Relaxed structures: AlBN2

Biaxial strain was applied to AlBN2 in the (001) plane. Positive strain is tensile. The atoms and the rest of the lattice relaxed, so that the only stress is the imposed one.

AlBN2 (P-4m2), +1.5% biaxial strain in the (001) plane, relaxed in PBEsol (Quantum ESPRESSO):
{"group": "P-4m2", "cell": {"a": 2.838, "c": 4.086}, "sites": [["Al", "1a", 0, 0, 0], ["B", "1c", 0.5, 0.5, 0.5], ["N", "2g", 0, 0.5, 0.7095]]}

AlBN2 (P-4m2), +1.5% biaxial strain in the (001) plane, relaxed in LDA (SIESTA):
{"group": "P-4m2", "cell": {"a": 2.821, "c": 4.049}, "sites": [["Al", "1a", 0, 0, 0], ["B", "1c", 0.5, 0.5, 0.5], ["N", "2g", 0, 0.5, 0.7106]]}

AlBN2 (P-4m2), +3% biaxial strain in the (001) plane, relaxed in PBEsol (Quantum ESPRESSO):
{"group": "P-4m2", "cell": {"a": 2.88, "c": 4.041}, "sites": [["Al", "1a", 0, 0, 0], ["B", "1c", 0.5, 0.5, 0.5], ["N", "2g", 0, 0.5, 0.7101]]}

AlBN2 (P-4m2), +3% biaxial strain in the (001) plane, relaxed in LDA (SIESTA):
{"group": "P-4m2", "cell": {"a": 2.863, "c": 4.006}, "sites": [["Al", "1a", 0, 0, 0], ["B", "1c", 0.5, 0.5, 0.5], ["N", "2g", 0, 0.5, 0.7112]]}

AlBN2 (P-4m2), +4.5% biaxial strain in the (001) plane, relaxed in PBEsol (Quantum ESPRESSO):
{"group": "P-4m2", "cell": {"a": 2.922, "c": 3.994}, "sites": [["Al", "1a", 0, 0, 0], ["B", "1c", 0.5, 0.5, 0.5], ["N", "2g", 0, 0.5, 0.7107]]}

AlBN2 (P-4m2), +4.5% biaxial strain in the (001) plane, relaxed in LDA (SIESTA):
{"group": "P-4m2", "cell": {"a": 2.905, "c": 3.96}, "sites": [["Al", "1a", 0, 0, 0], ["B", "1c", 0.5, 0.5, 0.5], ["N", "2g", 0, 0.5, 0.7117]]}

AlBN2 (P-4m2), +4.5% biaxial strain in the (001) plane, other dimensions held, relaxed in PBEsol (Quantum ESPRESSO):
{"group": "P-4m2", "cell": {"a": 2.922, "c": 4.128}, "sites": [["Al", "1a", 0, 0, 0], ["B", "1c", 0.5, 0.5, 0.5], ["N", "2g", 0, 0.5, 0.7111]]}

AlBN2 (P-4m2), +4.5% biaxial strain in the (001) plane, other dimensions held, relaxed in LDA (SIESTA):
{"group": "P-4m2", "cell": {"a": 2.905, "c": 4.09}, "sites": [["Al", "1a", 0, 0, 0], ["B", "1c", 0.5, 0.5, 0.5], ["N", "2g", 0, 0.5, 0.712]]}
